Relaxed structures: ZnSe

In ZnSe, one Zn atom in 18 was replaced by Si or Ge. All runs used one cell of 36 atoms, in which the atoms and the lattice relaxed.

Si substituting for Zn in ZnSe (P63mc), 1 in 18, relaxed in HSE06:
{"group": "R3m", "cell": {"a": 12.093, "c": 20.062}, "sites": [["Se", "3a", 0, 0, 0.0313], ["Se", "3a", 0, 0, 0.3487], ["Se", "3a", 0, 0, 0.6797], ["Se", "9b", 0.2193, 0.4386, 0.5097], ["Se", "9b", 0.221, 0.442, 0.8519], ["Se", "9b", 0.2219, 0.4438, 0.1813], ["Se", "18c", 0.0026, 0.3353, 0.6813], ["Si", "3a", 0, 0, 0.8933], ["Zn", "3a", 0, 0, 0.224], ["Zn", "3a", 0, 0, 0.5557], ["Zn", "9b", 0.221, 0.4421, 0.7288], ["Zn", "9b", 0.2212, 0.4424, 0.386], ["Zn", "9b", 0.222, 0.4441, 0.0569], ["Zn", "18c", 0.0006, 0.335, 0.2243]]}

Si substituting for Zn in ZnSe (P63mc), 1 in 18, relaxed in PBEsol:
{"group": "R3m", "cell": {"a": 11.956, "c": 19.812}, "sites": [["Se", "3a", 0, 0, 0.0294], ["Se", "3a", 0, 0, 0.3487], ["Se", "3a", 0, 0, 0.6801], ["Se", "9b", 0.2184, 0.4367, 0.5098], ["Se", "9b", 0.2212, 0.4424, 0.8515], ["Se", "9b", 0.222, 0.4439, 0.1814], ["Se", "18c", 0.0024, 0.3354, 0.6813], ["Si", "3a", 0, 0, 0.8935], ["Zn", "3a", 0, 0, 0.2242], ["Zn", "3a", 0, 0, 0.5561], ["Zn", "9b", 0.2207, 0.4415, 0.7284], ["Zn", "9b", 0.2211, 0.4422, 0.3863], ["Zn", "9b", 0.2221, 0.4443, 0.0573], ["Zn", "18c", 0.0007, 0.3325, 0.5577]]}

Si substituting for Zn in ZnSe (P63mc), 1 in 18, relaxed in r2SCAN:
{"group": "R3m", "cell": {"a": 12.018, "c": 19.96}, "sites": [["Se", "3a", 0, 0, 0.0317], ["Se", "3a", 0, 0, 0.3487], ["Se", "3a", 0, 0, 0.6797], ["Se", "9b", 0.2185, 0.437, 0.5093], ["Se", "9b", 0.221, 0.442, 0.8519], ["Se", "9b", 0.2219, 0.4438, 0.1812], ["Se", "18c", 0.0027, 0.3355, 0.6812], ["Si", "3a", 0, 0, 0.8936], ["Zn", "3a", 0, 0, 0.2242], ["Zn", "3a", 0, 0, 0.5558], ["Zn", "9b", 0.2209, 0.4417, 0.7289], ["Zn", "9b", 0.2211, 0.4422, 0.3859], ["Zn", "9b", 0.222, 0.444, 0.0571], ["Zn", "18c", 0.0007, 0.335, 0.2243]]}

Si substituting for Zn in ZnSe (P63mc), 1 in 18, relaxed in r2SCAN+rVV10:
{"group": "R3m", "cell": {"a": 11.953, "c": 19.898}, "sites": [["Se", "3a", 0, 0, 0.0327], ["Se", "3a", 0, 0, 0.3487], ["Se", "3a", 0, 0, 0.6792], ["Se", "9b", 0.2191, 0.4382, 0.5089], ["Se", "9b", 0.2209, 0.4417, 0.8522], ["Se", "9b", 0.2218, 0.4435, 0.1811], ["Se", "18c", 0.003, 0.3357, 0.681], ["Si", "3a", 0, 0, 0.8943], ["Zn", "3a", 0, 0, 0.2243], ["Zn", "3a", 0, 0, 0.5555], ["Zn", "9b", 0.2207, 0.4414, 0.7294], ["Zn", "9b", 0.2212, 0.4423, 0.3856], ["Zn", "9b", 0.222, 0.444, 0.0571], ["Zn", "18c", 0.0004, 0.3354, 0.2244]]}

Ge substituting for Zn in ZnSe (P63mc), 1 in 18, relaxed in HSE06:
{"group": "R3m", "cell": {"a": 12.14, "c": 19.982}, "sites": [["Ge", "3a", 0, 0, 0.8918], ["Se", "3a", 0, 0, 0.0286], ["Se", "3a", 0, 0, 0.3488], ["Se", "3a", 0, 0, 0.6815], ["Se", "9b", 0.2148, 0.4296, 0.5103], ["Se", "9b", 0.2214, 0.4427, 0.8512], ["Se", "9b", 0.2221, 0.1111, 0.5151], ["Se", "18c", 0, 0.3315, 0.0148], ["Zn", "3a", 0, 0, 0.2239], ["Zn", "3a", 0, 0, 0.5569], ["Zn", "9b", 0.2208, 0.4416, 0.7275], ["Zn", "9b", 0.2209, 0.4417, 0.3869], ["Zn", "9b", 0.2222, 0.4444, 0.0572], ["Zn", "18c", 0.0021, 0.3343, 0.2242]]}

Ge substituting for Zn in ZnSe (P63mc), 1 in 18, relaxed in PBEsol:
{"group": "R3m", "cell": {"a": 11.99, "c": 19.762}, "sites": [["Ge", "3a", 0, 0, 0.8919], ["Se", "3a", 0, 0, 0.0285], ["Se", "3a", 0, 0, 0.3488], ["Se", "3a", 0, 0, 0.6814], ["Se", "9b", 0.2146, 0.4291, 0.5099], ["Se", "9b", 0.2214, 0.4429, 0.8511], ["Se", "9b", 0.2222, 0.4444, 0.1818], ["Se", "18c", 0.0002, 0.3315, 0.0148], ["Zn", "3a", 0, 0, 0.2241], ["Zn", "3a", 0, 0, 0.5569], ["Zn", "9b", 0.2207, 0.4413, 0.7276], ["Zn", "9b", 0.2209, 0.4418, 0.3867], ["Zn", "9b", 0.2222, 0.1111, 0.3908], ["Zn", "18c", 0.0019, 0.3342, 0.2243]]}

Ge substituting for Zn in ZnSe (P63mc), 1 in 18, relaxed in r2SCAN:
{"group": "R3m", "cell": {"a": 12.058, "c": 19.888}, "sites": [["Ge", "3a", 0, 0, 0.892], ["Se", "3a", 0, 0, 0.0293], ["Se", "3a", 0, 0, 0.3489], ["Se", "3a", 0, 0, 0.6813], ["Se", "9b", 0.2146, 0.4292, 0.5098], ["Se", "9b", 0.2213, 0.4426, 0.8513], ["Se", "9b", 0.2222, 0.4444, 0.1817], ["Se", "18c", 0, 0.3314, 0.0147], ["Zn", "3a", 0, 0, 0.2241], ["Zn", "3a", 0, 0, 0.5568], ["Zn", "9b", 0.2207, 0.4414, 0.7277], ["Zn", "9b", 0.2209, 0.4417, 0.3867], ["Zn", "9b", 0.2222, 0.4443, 0.0573], ["Zn", "18c", 0.0019, 0.3344, 0.2243]]}

Ge substituting for Zn in ZnSe (P63mc), 1 in 18, relaxed in r2SCAN+rVV10:
{"group": "R3m", "cell": {"a": 11.996, "c": 19.818}, "sites": [["Ge", "3a", 0, 0, 0.8926], ["Se", "3a", 0, 0, 0.0299], ["Se", "3a", 0, 0, 0.3488], ["Se", "3a", 0, 0, 0.681], ["Se", "9b", 0.2148, 0.4296, 0.5095], ["Se", "9b", 0.2213, 0.4425, 0.8514], ["Se", "9b", 0.2221, 0.4442, 0.1816], ["Se", "18c", 0, 0.3312, 0.0146], ["Zn", "3a", 0, 0, 0.2242], ["Zn", "3a", 0, 0, 0.5566], ["Zn", "9b", 0.2206, 0.4412, 0.728], ["Zn", "9b", 0.2209, 0.4418, 0.3864], ["Zn", "9b", 0.2222, 0.4443, 0.0574], ["Zn", "18c", 0.0017, 0.3345, 0.2243]]}
